Relaxed structures: CsCuBr3

Films of CsCuBr3 with (100) faces were cut to different thicknesses. Each has the bulk's composition, and bare surfaces. Indices refer to the conventional cell of the ordered crystal (I4/mmm). The in-plane lattice was held at the bulk's, and all atoms relaxed.

CsCuBr3 (I4/mmm), relaxed in r2SCAN (our DFT code):
{"group": "I4/mmm", "cell": {"a": 7.449, "c": 11.161}, "sites": [["Br", "4e", 0, 0, 0.2068], ["Br", "8h", 0.2266, 0.2266, 0.5], ["Cs", "4d", 0, 0.5, 0.25], ["Cu", "2a", 0, 0, 0], ["Cu", "2b", 0, 0, 0.5]]}

CsCuBr3 (I4/mmm), relaxed in LDA (SIESTA):
{"group": "I4/mmm", "cell": {"a": 7.177, "c": 10.29}, "sites": [["Br", "4e", 0, 0, 0.2317], ["Br", "8h", 0.2409, 0.2409, 0.5], ["Cs", "4d", 0, 0.5, 0.25], ["Cu", "2a", 0, 0, 0], ["Cu", "2b", 0, 0, 0.5]]}

The (100) surface of CsCuBr3 (I4/mmm), 3.7 Å film, relaxed in r2SCAN (our DFT code):
10
Lattice="11.1606 0 0 0 7.4507 0 0 0 16.3538" pbc="T T F"
Br 0 2.076 6.512
Br 0 5.375 6.512
Cs 2.49 0 8.177
Cs 8.671 0 8.177
Cu 0 3.725 8.177
Br 3.371 3.725 8.177
Cu 5.58 3.725 8.177
Br 7.79 3.725 8.177
Br 0 2.076 9.842
Br 0 5.375 9.842

The (100) surface of CsCuBr3 (I4/mmm), 3.7 Å film, relaxed in PBEsol (our DFT code):
10
Lattice="10.9375 0 0 0 7.302 0 0 0 16.3538" pbc="T T F"
Br 0 2.014 6.523
Br 0 5.288 6.523
Cs 2.441 0 8.177
Cs 8.496 0 8.177
Cu 0 3.651 8.177
Br 3.273 3.651 8.177
Cu 5.469 3.651 8.177
Br 7.665 3.651 8.177
Br 0 2.014 9.831
Br 0 5.288 9.831

The (100) surface of CsCuBr3 (I4/mmm), 3.7 Å film, relaxed in LDA (SIESTA):
10
Lattice="10.291 0 0 0 7.1772 0 0 0 16.3538" pbc="T T F"
Br 0 1.929 6.506
Br 0 5.248 6.506
Cs 2.363 0 8.177
Cs 7.928 0 8.177
Cu 0 3.589 8.177
Br 2.949 3.589 8.177
Cu 5.146 3.589 8.177
Br 7.342 3.589 8.177
Br 0 1.929 9.848
Br 0 5.248 9.848

The (100) surface of CsCuBr3 (I4/mmm), 7.3 Å film, relaxed in r2SCAN (our DFT code):
20
Lattice="11.1606 0 0 0 7.4507 0 0 0 20.0063" pbc="T T F"
Br 0 2.029 6.531
Br 0 5.422 6.531
Br 3.36 3.725 8.019
Br 7.801 3.725 8.019
Cs 2.62 0 8.165
Cs 8.54 0 8.165
Cu 0 3.725 8.151
Cu 5.58 3.725 8.579
Br 0 2.075 9.923
Br 0 5.376 9.923
Br 5.58 1.65 10.083
Br 5.58 5.8 10.083
Cu 0 0 11.427
Cs 2.96 3.725 11.841
Cs 8.2 3.725 11.841
Cu 5.58 0 11.855
Br 2.221 0 11.988
Br 8.94 0 11.988
Br 5.58 1.696 13.476
Br 5.58 5.755 13.476

The (100) surface of CsCuBr3 (I4/mmm), 7.3 Å film, relaxed in PBEsol (our DFT code):
20
Lattice="10.9375 0 0 0 7.302 0 0 0 20.0063" pbc="T T F"
Br 0 1.966 6.576
Br 0 5.336 6.576
Br 3.259 3.651 8.021
Br 7.678 3.651 8.021
Cs 2.555 0 8.223
Cs 8.382 0 8.223
Cu 0 3.651 8.183
Cu 5.469 3.651 8.554
Br 0 2.027 9.946
Br 0 5.275 9.946
Br 5.469 1.624 10.061
Br 5.469 5.678 10.061
Cu 0 0 11.453
Cu 5.469 0 11.823
Cs 2.913 3.651 11.783
Cs 8.024 3.651 11.783
Br 2.209 0 11.986
Br 8.728 0 11.986
Br 5.469 1.685 13.431
Br 5.469 5.617 13.431

The (100) surface of CsCuBr3 (I4/mmm), 7.3 Å film, relaxed in LDA (SIESTA):
20
Lattice="10.291 0 0 0 7.1772 0 0 0 20.0063" pbc="T T F"
Br 0 1.874 6.536
Br 0 5.304 6.536
Br 2.931 3.589 7.987
Br 7.36 3.589 7.987
Cu 0 3.589 8.141
Cs 2.446 0 8.275
Cs 7.845 0 8.275
Cu 5.146 3.589 8.547
Br 0 1.965 9.95
Br 0 5.213 9.95
Br 5.146 1.624 10.056
Br 5.146 5.553 10.056
Cu 0 0 11.46
Cs 2.699 3.589 11.732
Cs 7.592 3.589 11.732
Cu 5.146 0 11.866
Br 2.215 0 12.019
Br 8.076 0 12.019
Br 5.146 1.715 13.47
Br 5.146 5.462 13.47

The (100) surface of CsCuBr3 (I4/mmm), 11.0 Å film, relaxed in r2SCAN (our DFT code):
30
Lattice="11.1606 0 0 0 7.4507 0 0 0 23.6587" pbc="T T F"
Br 0 2.053 6.495
Br 0 5.398 6.495
Br 3.361 3.725 7.946
Br 7.8 3.725 7.946
Cs 2.662 0 8.108
Cs 8.499 0 8.108
Cu 0 3.725 8.128
Cu 5.58 3.725 8.558
Br 0 2.06 9.84
Br 0 5.391 9.84
Br 5.58 1.687 10.107
Br 5.58 5.764 10.107
Cu 0 0 11.829
Br 2.312 0 11.829
Cu 5.58 0 11.829
Br 8.848 0 11.829
Cs 2.822 3.725 11.829
Cs 8.339 3.725 11.829
Br 5.58 1.687 13.552
Br 5.58 5.764 13.552
Br 0 2.06 13.819
Br 0 5.391 13.819
Cu 5.58 3.725 15.101
Cu 0 3.725 15.531
Cs 2.662 0 15.551
Cs 8.499 0 15.551
Br 3.361 3.725 15.712
Br 7.8 3.725 15.712
Br 0 2.053 17.164
Br 0 5.398 17.164

The (100) surface of CsCuBr3 (I4/mmm), 11.0 Å film, relaxed in PBEsol (our DFT code):
30
Lattice="10.9375 0 0 0 7.302 0 0 0 23.6587" pbc="T T F"
Br 0 1.985 6.592
Br 0 5.317 6.592
Br 3.261 3.651 7.985
Br 7.677 3.651 7.985
Cs 2.603 0 8.185
Cs 8.334 0 8.185
Cu 0 3.651 8.212
Cu 5.469 3.651 8.564
Br 0 2 9.918
Br 0 5.302 9.918
Br 5.469 1.661 10.118
Br 5.469 5.641 10.118
Cu 0 0 11.829
Br 2.307 0 11.829
Cu 5.469 0 11.829
Br 8.63 0 11.829
Cs 2.782 3.651 11.829
Cs 8.155 3.651 11.829
Br 5.469 1.661 13.54
Br 5.469 5.641 13.54
Br 0 2 13.74
Br 0 5.302 13.74
Cu 5.469 3.651 15.095
Cu 0 3.651 15.447
Cs 2.603 0 15.474
Cs 8.334 0 15.474
Br 3.261 3.651 15.673
Br 7.677 3.651 15.673
Br 0 1.985 17.067
Br 0 5.317 17.067

The (100) surface of CsCuBr3 (I4/mmm), 11.0 Å film, relaxed in LDA (SIESTA):
30
Lattice="10.291 0 0 0 7.1772 0 0 0 23.6587" pbc="T T F"
Br 0 1.893 6.603
Br 0 5.285 6.603
Br 2.933 3.589 7.956
Br 7.358 3.589 7.956
Cu 0 3.589 8.232
Cs 2.489 0 8.254
Cs 7.802 0 8.254
Cu 5.146 3.589 8.539
Br 0 1.922 9.976
Br 0 5.255 9.976
Br 5.146 1.668 10.097
Br 5.146 5.509 10.097
Cu 0 0 11.829
Br 2.337 0 11.829
Cu 5.146 0 11.829
Br 7.954 0 11.829
Cs 2.616 3.589 11.829
Cs 7.675 3.589 11.829
Br 5.146 1.668 13.561
Br 5.146 5.509 13.561
Br 0 1.922 13.682
Br 0 5.255 13.682
Cu 5.146 3.589 15.12
Cs 2.489 0 15.404
Cs 7.802 0 15.404
Cu 0 3.589 15.426
Br 2.933 3.589 15.703
Br 7.358 3.589 15.703
Br 0 1.893 17.055
Br 0 5.285 17.055

The (100) surface of CsCuBr3 (I4/mmm), 14.6 Å film, relaxed in r2SCAN (our DFT code):
40
Lattice="11.1606 0 0 0 7.4507 0 0 0 27.3111" pbc="T T F"
Br 0 2.048 6.426
Br 0 5.403 6.426
Br 3.369 3.725 7.93
Br 7.792 3.725 7.93
Cs 2.623 0 8.042
Cs 8.537 0 8.042
Cu 0 3.725 8.064
Cu 5.58 3.725 8.532
Br 0 2.055 9.788
Br 0 5.396 9.788
Br 5.58 1.667 10.039
Br 5.58 5.784 10.039
Cu 0 0 11.67
Br 2.312 0 11.745
Br 8.848 0 11.745
Cu 5.58 0 11.779
Cs 2.778 3.725 11.803
Cs 8.383 3.725 11.803
Br 5.58 1.703 13.448
Br 5.58 5.748 13.448
Br 0 2.023 13.863
Br 0 5.428 13.863
Cs 2.803 0 15.508
Cs 8.358 0 15.508
Cu 0 3.725 15.532
Br 3.268 3.725 15.566
Cu 5.58 3.725 15.641
Br 7.893 3.725 15.566
Br 0 2.058 17.272
Br 0 5.392 17.272
Br 5.58 1.67 17.523
Br 5.58 5.78 17.523
Cu 0 0 18.779
Cu 5.58 0 19.247
Cs 2.957 3.725 19.269
Cs 8.203 3.725 19.269
Br 2.211 0 19.381
Br 8.949 0 19.381
Br 5.58 1.678 20.885
Br 5.58 5.773 20.885

The (100) surface of CsCuBr3 (I4/mmm), 14.6 Å film, relaxed in PBEsol (our DFT code):
40
Lattice="10.9375 0 0 0 7.302 0 0 0 27.3111" pbc="T T F"
Br 0 1.986 6.56
Br 0 5.316 6.56
Br 3.27 3.651 8.008
Br 7.668 3.651 8.008
Cs 2.566 0 8.172
Cs 8.371 0 8.172
Cu 0 3.651 8.188
Cu 5.469 3.651 8.59
Br 0 1.995 9.896
Br 0 5.307 9.896
Br 5.469 1.645 10.112
Br 5.469 5.657 10.112
Cu 0 0 11.811
Br 2.308 0 11.8
Cu 5.469 0 11.841
Br 8.629 0 11.8
Cs 2.733 3.651 11.819
Cs 8.205 3.651 11.819
Br 5.469 1.691 13.506
Br 5.469 5.611 13.506
Br 0 1.96 13.805
Br 0 5.342 13.805
Cs 2.736 0 15.492
Cs 8.201 0 15.492
Cu 0 3.651 15.47
Br 3.16 3.651 15.511
Cu 5.469 3.651 15.501
Br 7.777 3.651 15.511
Br 0 2.006 17.199
Br 0 5.296 17.199
Br 5.469 1.656 17.415
Br 5.469 5.646 17.415
Cu 0 0 18.721
Cu 5.469 0 19.123
Cs 2.903 3.651 19.139
Cs 8.035 3.651 19.139
Br 2.199 0 19.303
Br 8.738 0 19.303
Br 5.469 1.665 20.751
Br 5.469 5.637 20.751

The (100) surface of CsCuBr3 (I4/mmm), 14.6 Å film, relaxed in LDA (SIESTA):
40
Lattice="10.291 0 0 0 7.1772 0 0 0 27.3111" pbc="T T F"
Br 0 1.899 6.6
Br 0 5.278 6.6
Br 2.941 3.589 7.992
Br 7.35 3.589 7.992
Cu 0 3.589 8.241
Cs 2.471 0 8.268
Cs 7.82 0 8.268
Cu 5.146 3.589 8.587
Br 0 1.911 9.978
Br 0 5.266 9.978
Br 5.146 1.655 10.128
Br 5.146 5.522 10.128
Cu 0 0 11.85
Br 2.341 0 11.834
Br 7.95 0 11.834
Cs 2.583 3.589 11.828
Cs 7.708 3.589 11.828
Cu 5.146 0 11.892
Br 5.146 1.706 13.582
Br 5.146 5.471 13.582
Br 0 1.882 13.729
Br 0 5.295 13.729
Cu 0 3.589 15.42
Cs 2.563 0 15.483
Cs 7.728 0 15.483
Br 2.805 3.589 15.477
Cu 5.146 3.589 15.461
Br 7.486 3.589 15.477
Br 0 1.934 17.183
Br 0 5.243 17.183
Br 5.146 1.677 17.333
Br 5.146 5.5 17.333
Cu 0 0 18.724
Cs 2.675 3.589 19.043
Cs 7.616 3.589 19.043
Cu 5.146 0 19.07
Br 2.205 0 19.319
Br 8.086 0 19.319
Br 5.146 1.69 20.712
Br 5.146 5.488 20.712
